Triclinic C18H4F4N4O4 from first principles

This crystal was derived from C18H4F4N4S4 (P-1) by replacing S by O.

Method
The geometry is from HSE06+D3 (VASP, 520 eV cutoff) under symmetry constraints. Values from r2SCAN+D3(BJ) (our DFT code) follow a separate relaxation.

Computing times, on virtual CPUs of a shared AMD EPYC server
Method | k-points | One run
HSE06+D3 (VASP) | 4×3×1 | not given
r2SCAN+D3(BJ) (our DFT code) | 6×4×2 | 1.9 min on 1 CPU
MS1 (VASP) | 6×4×2 | not given
r2SCAN+D4 (our DFT code) | 6×4×2 | 57 s on 1 CPU
Hartree-Fock (our DFT code) | 3×2×1 | 2 min on 1 CPU
One run is the wall time to compute the 34-atom cell from scratch, at fixed geometry with those k-points, plus any analysis of its bands, orbitals and charges, which differs between methods. Semilocal runs correct the energies, forces and stresses of HSE06+D3 (VASP) for a coarse k-mesh, and a single run's time leaves them out.

The cell's proportions changed by 39% as it relaxed. The formation energy's elemental references include diamond-cubic C. HSE06+D3 (VASP): In tests on layered crystals, this functional mostly had a layer's own lattice within 1%, but put the layers 2 to 3% too far apart. The HSE06+D3 k-mesh is coarse, which can put its gap about 0.05 eV off.

Structure
data_C18H4F4N4O4
_symmetry_space_group_name_H-M 'P-1'
_symmetry_Int_Tables_number 2
_cell_length_a 4.232
_cell_length_b 6.091
_cell_length_c 15.194
_cell_angle_alpha 94.66
_cell_angle_beta 90.19
_cell_angle_gamma 100.66
loop_
_atom_site_label
_atom_site_fract_x
_atom_site_fract_y
_atom_site_fract_z
H1 0.1973 0.9554 0.2563
H2 0.3812 0.3599 0.3737
C1 0.9703 0.0734 0.032
C2 0.0103 0.3798 0.1192
C3 0.0624 0.3844 0.7669
C4 0.0152 0.8259 0.2803
C5 0.135 0.1361 0.642
C6 0.3625 0.3041 0.6085
C7 0.5571 0.4886 0.3472
C8 0.7041 0.445 0.2669
C9 0.7749 0.2117 0.1517
N1 0.0951 0.5785 0.1555
N2 0.6185 0.2356 0.2226
F1 0.9329 0.0649 0.4038
F2 0.5039 0.2568 0.5325
O1 0.1308 0.2919 0.0438
O2 0.7458 0.0228 0.0959

Properties
Band gap (eV): HSE06+D3 gives 2.68, r2SCAN+D3(BJ) gives 1.76
Formation energy (eV/atom): r2SCAN+D3(BJ) gives −0.334
Volume per atom (Å³): HSE06+D3 gives 11.28, r2SCAN+D3(BJ) gives 10.96
Harmonic-mean hole mass (m_e): HSE06+D3 gives 6.08

In HSE06+D3 the gap is indirect. Hartree-Fock typically makes a semiconductor's gap 5.9 eV too wide. Hartree-Fock in our DFT code disagrees on the band gap, giving 8.95 eV. The machine-learned potential SevenNet-0+D3(BJ) has no result, as it relaxes the parent to another structure.

Stability
At 0 K, rVV10 in our DFT code finds almost no stiffness against one strain, though r2SCAN+D4 in our DFT code finds no imaginary vibration at the zone centre.